Relaxed structures: NOClF4

Hydrostatic pressure was applied to NOClF4. The atoms and the lattice relaxed at each pressure.

NOClF4 (I4cm), relaxed in HSE06+D3 (VASP):
{"group": "I4cm", "cell": {"a": 6.072, "c": 10.85}, "sites": [["Cl", "4b", 0, 0.5, 0.1699], ["F", "8c", 0.1392, 0.3608, 0.7811], ["F", "8c", 0.1588, 0.3412, 0.5492], ["N", "4a", 0, 0, 0.0029], ["O", "4a", 0, 0, 0.4027]]}

NOClF4 (I4cm), relaxed in rev-vdW-DF2 (VASP):
{"group": "I4cm", "cell": {"a": 6.036, "c": 10.803}, "sites": [["Cl", "4b", 0, 0.5, 0.1715], ["F", "8c", 0.1464, 0.3536, 0.7863], ["F", "8c", 0.1595, 0.3405, 0.5471], ["N", "4a", 0, 0, 0.0001], ["O", "4a", 0, 0, 0.3976]]}

NOClF4 (I4cm), relaxed in r2SCAN+D3(BJ) (VASP):
{"group": "I4cm", "cell": {"a": 6.005, "c": 10.594}, "sites": [["Cl", "4b", 0, 0.5, 0.1713], ["F", "8c", 0.1443, 0.3557, 0.7868], ["F", "8c", 0.1601, 0.3399, 0.546], ["N", "4a", 0, 0, 0.0014], ["O", "4a", 0, 0, 0.3977]]}

NOClF4 (I4cm), at 0.5 GPa, relaxed in HSE06+D3 (VASP):
{"group": "I4cm", "cell": {"a": 6.048, "c": 10.682}, "sites": [["Cl", "4b", 0, 0.5, 0.1705], ["F", "8c", 0.1398, 0.3602, 0.7834], ["F", "8c", 0.1591, 0.3409, 0.5483], ["N", "4a", 0, 0, 0.0019], ["O", "4a", 0, 0, 0.4002]]}

NOClF4 (I4cm), at 0.5 GPa, relaxed in rev-vdW-DF2 (VASP):
{"group": "I4cm", "cell": {"a": 6.019, "c": 10.647}, "sites": [["Cl", "4b", 0, 0.5, 0.1719], ["F", "8c", 0.1469, 0.3531, 0.7884], ["F", "8c", 0.1597, 0.3403, 0.546], ["N", "4a", 0, 0, 0.4996], ["O", "4a", 0, 0, 0.3957]]}

NOClF4 (I4cm), at 0.5 GPa, relaxed in r2SCAN+D3(BJ) (VASP):
{"group": "I4cm", "cell": {"a": 5.993, "c": 10.433}, "sites": [["Cl", "4b", 0, 0.5, 0.1717], ["F", "8c", 0.1447, 0.3553, 0.7889], ["F", "8c", 0.1603, 0.3397, 0.5449], ["N", "4a", 0, 0, 0.0009], ["O", "4a", 0, 0, 0.3957]]}

NOClF4 (I4cm), at 1 GPa, relaxed in HSE06+D3 (VASP):
{"group": "I4cm", "cell": {"a": 6.028, "c": 10.545}, "sites": [["Cl", "4b", 0, 0.5, 0.1709], ["F", "8c", 0.1404, 0.3597, 0.7853], ["F", "8c", 0.1594, 0.3406, 0.5475], ["N", "4a", 0, 0, 0.0013], ["O", "4a", 0, 0, 0.3983]]}

NOClF4 (I4cm), at 1 GPa, relaxed in rev-vdW-DF2 (VASP):
{"group": "I4cm", "cell": {"a": 6.004, "c": 10.505}, "sites": [["Cl", "4b", 0, 0.5, 0.1722], ["F", "8c", 0.1473, 0.3527, 0.7902], ["F", "8c", 0.16, 0.34, 0.545], ["N", "4a", 0, 0, 0.4993], ["O", "4a", 0, 0, 0.3941]]}

NOClF4 (I4cm), at 1 GPa, relaxed in r2SCAN+D3(BJ) (VASP):
{"group": "I4cm", "cell": {"a": 5.982, "c": 10.291}, "sites": [["Cl", "4b", 0, 0.5, 0.172], ["F", "8c", 0.145, 0.355, 0.7908], ["F", "8c", 0.1605, 0.3395, 0.5439], ["N", "4a", 0, 0, 0.0006], ["O", "4a", 0, 0, 0.3939]]}

NOClF4 (I4cm), at 2 GPa, relaxed in HSE06+D3 (VASP):
{"group": "I4cm", "cell": {"a": 5.996, "c": 10.324}, "sites": [["Cl", "4b", 0, 0.5, 0.1716], ["F", "8c", 0.1411, 0.3589, 0.7882], ["F", "8c", 0.1602, 0.3398, 0.546], ["N", "4a", 0, 0, 0.0006], ["O", "4a", 0, 0, 0.3954]]}

NOClF4 (I4cm), at 2 GPa, relaxed in rev-vdW-DF2 (VASP):
{"group": "I4cm", "cell": {"a": 5.98, "c": 10.256}, "sites": [["Cl", "4b", 0, 0.5, 0.1727], ["F", "8c", 0.148, 0.352, 0.7933], ["F", "8c", 0.1606, 0.3394, 0.5432], ["N", "4a", 0, 0, 0.499], ["O", "4a", 0, 0, 0.3913]]}

NOClF4 (I4cm), at 2 GPa, relaxed in r2SCAN+D3(BJ) (VASP):
{"group": "I4cm", "cell": {"a": 5.962, "c": 10.05}, "sites": [["Cl", "4b", 0, 0.5, 0.1725], ["F", "8c", 0.1456, 0.3544, 0.794], ["F", "8c", 0.1611, 0.3389, 0.5422], ["N", "4a", 0, 0, 0.0002], ["O", "4a", 0, 0, 0.391]]}
